Computed properties of In2TiF6 (C2/m)

The starting structure is a calculated one from the Alexandria database (agm005582222).

Structure relaxed by PBEsol in the program GPAW. Also run on that structure: the hybrid HSE06 (VASP). Relaxed separately: the machine-learned potential PET-OMat-S and r2SCAN (VASP).

Computing times, on virtual CPUs of a shared Intel Xeon server
Method | k-points | One run
PBEsol (GPAW) | 6×6×5 | 4.4 min on 2 CPUs
r2SCAN (VASP) | 6×6×5 | not given
OFR2 (VASP) | 6×6×5 | not given
HSE06 (VASP) | 3×3×3 | not given
RS-DDH (VASP) | 3×3×3 | not given
PET-OMat-S | n/a | under 1 s on 1 CPU
One run is the wall time to compute the 9-atom cell from scratch, at fixed geometry with those k-points, plus any analysis of its bands, orbitals and charges, which differs between methods. One run of RS-DDH (VASP) leaves out the run for its permittivity.

Optical values are for the mean permittivity over polarisations, from direct transitions, broadened by 0.1 eV or more, and lack excitons, local fields and phonons. They have a k-mesh of their own, which can leave them a few per cent off. For HSE06 they come from the transitions of PBEsol, all moved by the difference between the direct gaps, which can jump by a few tenths of an eV where that gap changes its k-point or its bands. The onset of absorption is not the band gap. In tests on known crystals, it was typically 23% too low in PBEsol and 8% too low in r2SCAN, but 9% too high with the hybrid HSE06. They have a k-mesh of their own (8×8×8), which can leave them a few per cent off. In tests on transparent crystals, the index at 589 nm was typically 11% too high in PBEsol and 6% too high in r2SCAN, and 3 or 4% off with the hybrid HSE06.

Property | Method and value
Band gap (eV) | PBEsol gives 1.31, HSE06 gives 1.99, r2SCAN gives 1.49
Formation energy (eV/atom) | PBEsol gives −2.630, r2SCAN gives −2.904
Volume per atom (Å³) | PBEsol gives 16.99, PET-OMat-S gives 19.19, r2SCAN gives 17.51
Onset of strong absorption (10 per μm), in eV | HSE06 gives 2.52
Reflectance at 589 nm (%) | PBEsol gives 17.6, HSE06 gives 15.6, r2SCAN gives 14.6
Refractive index at 589 nm | PBEsol gives 2.33, HSE06 gives 2.30, r2SCAN gives 2.18

In PBEsol the gap is indirect; the valence edge is mainly In s and F p; the conduction edge is mainly Ti d. The hybrid RS-DDH in the program VASP disagrees on the band gap, giving 2.59 eV.

At 0 K, PET-OMat-S finds no imaginary vibration in a supercell of 72 atoms.

{"space_group": "C2/m (No. 12)", "abc_angstrom": [6.636, 7.482, 6.629], "angles": [90, 111.7, 90], "sites": [["F", "4i", 0.2929, 0, 0.0156], ["F", "8j", 0.0677, 0.1742, 0.2178], ["Ti", "2a", 0, 0, 0], ["In", "4i", 0.6463, 0, 0.3333]]}

Ti has 6 F at 1.87 to 1.91 Å; In has 4 F at 2.49 to 2.55 Å.